Computed properties of PtCoNiSi6 (P3m1)

This crystal was built from RuCoNiSi6 (P3m1; itself made from NiSi2 by substitution) by replacing Ru by Pt.

Structure relaxed by PBEsol in the program VASP. Relaxed separately: the machine-learned potential SevenNet-0.

Computing times, on virtual CPUs of a shared server
Method | k-points | One run
PBEsol (VASP) | 10×10×4 | 2.3 min on 1 CPU
r2SCAN (VASP) | 10×10×4 | 10 min on 2 CPUs
SevenNet-0 | n/a | under 1 s on 1 CPU
One run is the wall time to compute the 9-atom cell from scratch, at fixed geometry with those k-points, plus any analysis of its bands, orbitals and charges, which differs between methods.

The density of states is a broadened average over interpolated bands, and can be 20% or more from the value at the Fermi level itself. The properties listed below are for a state with no moment on Co or Ni.

data_PtCoNiSi6
_symmetry_space_group_name_H-M 'P3m1'
_symmetry_Int_Tables_number 156
_cell_length_a 3.85
_cell_length_b 3.85
_cell_length_c 9.641
_cell_angle_alpha 90
_cell_angle_beta 90
_cell_angle_gamma 120
loop_
_atom_site_label
_atom_site_fract_x
_atom_site_fract_y
_atom_site_fract_z
Si1 0.6667 0.3333 0.8994
Si2 0 0 0.7373
Si3 0.3333 0.6667 0.5748
Si4 0.6667 0.3333 0.415
Si5 0 0 0.2669
Si6 0.3333 0.6667 0.1066
Co1 0.3333 0.6667 0.3399
Ni1 0.6667 0.3333 0.6608
Pt1 0 0 0.9992

Formation energy (eV/atom): PBEsol gives −0.517, SevenNet-0 gives −0.442
Volume per atom (Å³): PBEsol gives 13.75, SevenNet-0 gives 14.05
Bulk modulus (GPa): SevenNet-0 gives 163
Density of states at E_F (states/eV per atom): PBEsol gives 0.20

It has no band gap in PBEsol.

At 0 K, SevenNet-0 finds no imaginary vibration in a supercell of 36 atoms.